Relaxed structures: ScLuAl2O6

In ScLuAl2O6, every Al atom was replaced by Y or In. Each began in the structure of ScLuAl2O6, and the atoms and the lattice relaxed within its symmetry.

ScLuY2O6 (I-42m), unstable to distortion according to a learned potential, relaxed in PBEsol (VASP):
{"group": "I-42m", "cell": {"a": 5.797, "c": 8.211}, "sites": [["Lu", "2a", 0, 0, 0], ["O", "4c", 0, 0.5, 0], ["O", "8i", 0.147, 0.147, 0.729], ["Sc", "2b", 0, 0, 0.5], ["Y", "4d", 0, 0.5, 0.25]]}

ScLuIn2O6 (I-42m), unstable to distortion according to a learned potential, relaxed in PBEsol (VASP):
{"group": "I-42m", "cell": {"a": 5.687, "c": 7.873}, "sites": [["In", "4d", 0, 0.5, 0.25], ["Lu", "2a", 0, 0, 0], ["O", "4c", 0, 0.5, 0], ["O", "8i", 0.1515, 0.1515, 0.7351], ["Sc", "2b", 0, 0, 0.5]]}
